Relaxed structures: Mg3La4Y

In Mg3La4Y, one Y atom in 4 was replaced by Sr or Lu. All runs used one cell of 32 atoms, in which the atoms and the lattice relaxed.

Mg3La4Y (P4/mmm), relaxed in PBEsol:
{"group": "P4/mmm", "cell": {"a": 3.852, "c": 16.61}, "sites": [["La", "2g", 0, 0, 0.1416], ["La", "2g", 0, 0, 0.3811], ["Mg", "1d", 0.5, 0.5, 0.5], ["Mg", "2h", 0.5, 0.5, 0.2603], ["Y", "1c", 0.5, 0.5, 0]]}

Mg3La4Y (P4/mmm), relaxed in r2SCAN+D3(BJ)-ATM:
{"group": "P4/mmm", "cell": {"a": 3.934, "c": 16.556}, "sites": [["La", "2g", 0, 0, 0.142], ["La", "2g", 0, 0, 0.3804], ["Mg", "1d", 0.5, 0.5, 0.5], ["Mg", "2h", 0.5, 0.5, 0.2601], ["Y", "1c", 0.5, 0.5, 0]]}

Mg3La4Y (P4/mmm), relaxed in HSE06:
{"group": "P4/mmm", "cell": {"a": 3.972, "c": 16.629}, "sites": [["La", "2g", 0, 0, 0.1431], ["La", "2g", 0, 0, 0.3812], ["Mg", "1d", 0.5, 0.5, 0.5], ["Mg", "2h", 0.5, 0.5, 0.2613], ["Y", "1c", 0.5, 0.5, 0]]}

Sr substituting for Y in Mg3La4Y (P4/mmm), 1 in 4, relaxed in r2SCAN:
{"group": "I4/mmm", "cell": {"a": 7.972, "c": 33.366}, "sites": [["La", "16m", 0.2397, 0.2397, 0.0732], ["La", "16m", 0.2465, 0.2465, 0.3092], ["Mg", "4d", 0, 0.5, 0.25], ["Mg", "4e", 0, 0, 0.1351], ["Mg", "4e", 0, 0, 0.2473], ["Mg", "4e", 0, 0, 0.3721], ["Mg", "8g", 0, 0.5, 0.1311], ["Sr", "2b", 0, 0, 0.5], ["Y", "2a", 0, 0, 0], ["Y", "4c", 0, 0.5, 0]]}

Sr substituting for Y in Mg3La4Y (P4/mmm), 1 in 4, relaxed in PBEsol:
{"group": "I4/mmm", "cell": {"a": 7.767, "c": 33.153}, "sites": [["La", "16m", 0.2411, 0.2411, 0.0728], ["La", "16m", 0.2466, 0.2466, 0.309], ["Mg", "4d", 0, 0.5, 0.25], ["Mg", "4e", 0, 0, 0.1345], ["Mg", "4e", 0, 0, 0.2477], ["Mg", "4e", 0, 0, 0.3716], ["Mg", "8g", 0, 0.5, 0.1311], ["Sr", "2b", 0, 0, 0.5], ["Y", "2a", 0, 0, 0], ["Y", "4c", 0, 0.5, 0]]}

Sr substituting for Y in Mg3La4Y (P4/mmm), 1 in 4, relaxed in r2SCAN+D3(BJ)-ATM:
{"group": "I4/mmm", "cell": {"a": 7.918, "c": 33.172}, "sites": [["La", "16m", 0.2401, 0.2401, 0.0731], ["La", "16m", 0.2462, 0.2462, 0.3092], ["Mg", "4d", 0, 0.5, 0.25], ["Mg", "4e", 0, 0, 0.1351], ["Mg", "4e", 0, 0, 0.2471], ["Mg", "4e", 0, 0, 0.3722], ["Mg", "8g", 0, 0.5, 0.131], ["Sr", "2b", 0, 0, 0.5], ["Y", "2a", 0, 0, 0], ["Y", "4c", 0, 0.5, 0]]}

Sr substituting for Y in Mg3La4Y (P4/mmm), 1 in 4, relaxed in HSE06:
{"group": "I4/mmm", "cell": {"a": 7.983, "c": 33.459}, "sites": [["La", "16m", 0.2396, 0.2396, 0.0741], ["La", "16m", 0.2484, 0.2484, 0.3086], ["Mg", "4d", 0, 0.5, 0.25], ["Mg", "4e", 0, 0, 0.1353], ["Mg", "4e", 0, 0, 0.2482], ["Mg", "4e", 0, 0, 0.3705], ["Mg", "8g", 0, 0.5, 0.132], ["Sr", "2b", 0, 0, 0.5], ["Y", "2a", 0, 0, 0], ["Y", "4c", 0, 0.5, 0]]}

Lu substituting for Y in Mg3La4Y (P4/mmm), 1 in 4, relaxed in r2SCAN:
{"group": "I4/mmm", "cell": {"a": 7.921, "c": 33.147}, "sites": [["La", "16m", 0.2473, 0.2473, 0.43], ["La", "16m", 0.2488, 0.2488, 0.1898], ["Lu", "2b", 0, 0, 0.5], ["Mg", "4d", 0, 0.5, 0.25], ["Mg", "4e", 0, 0, 0.1283], ["Mg", "4e", 0, 0, 0.2509], ["Mg", "4e", 0, 0, 0.3696], ["Mg", "8g", 0, 0.5, 0.1293], ["Y", "2a", 0, 0, 0], ["Y", "4c", 0, 0.5, 0]]}

Lu substituting for Y in Mg3La4Y (P4/mmm), 1 in 4, relaxed in PBEsol:
{"group": "I4/mmm", "cell": {"a": 7.71, "c": 33.044}, "sites": [["La", "16m", 0.2479, 0.2479, 0.4301], ["La", "16m", 0.249, 0.249, 0.1902], ["Lu", "2b", 0, 0, 0.5], ["Mg", "4d", 0, 0.5, 0.25], ["Mg", "4e", 0, 0, 0.1288], ["Mg", "4e", 0, 0, 0.2506], ["Mg", "4e", 0, 0, 0.3697], ["Mg", "8g", 0, 0.5, 0.1295], ["Y", "2a", 0, 0, 0], ["Y", "4c", 0, 0.5, 0]]}

Lu substituting for Y in Mg3La4Y (P4/mmm), 1 in 4, relaxed in r2SCAN+D3(BJ)-ATM:
{"group": "I4/mmm", "cell": {"a": 7.87, "c": 32.935}, "sites": [["La", "16m", 0.2473, 0.2473, 0.0701], ["La", "16m", 0.2486, 0.2486, 0.3102], ["Lu", "2a", 0, 0, 0], ["Mg", "4d", 0, 0.5, 0.25], ["Mg", "4e", 0, 0, 0.1305], ["Mg", "4e", 0, 0, 0.249], ["Mg", "4e", 0, 0, 0.3718], ["Mg", "8g", 0, 0.5, 0.1293], ["Y", "2b", 0, 0, 0.5], ["Y", "4c", 0, 0.5, 0]]}

Lu substituting for Y in Mg3La4Y (P4/mmm), 1 in 4, relaxed in HSE06:
{"group": "I4/mmm", "cell": {"a": 7.95, "c": 33.092}, "sites": [["La", "16m", 0.2487, 0.2487, 0.4293], ["La", "16m", 0.2499, 0.2499, 0.1902], ["Lu", "2b", 0, 0, 0.5], ["Mg", "4d", 0, 0.5, 0.25], ["Mg", "4e", 0, 0, 0.1297], ["Mg", "4e", 0, 0, 0.2502], ["Mg", "4e", 0, 0, 0.3697], ["Mg", "8g", 0, 0.5, 0.13], ["Y", "2a", 0, 0, 0], ["Y", "4c", 0, 0.5, 0]]}
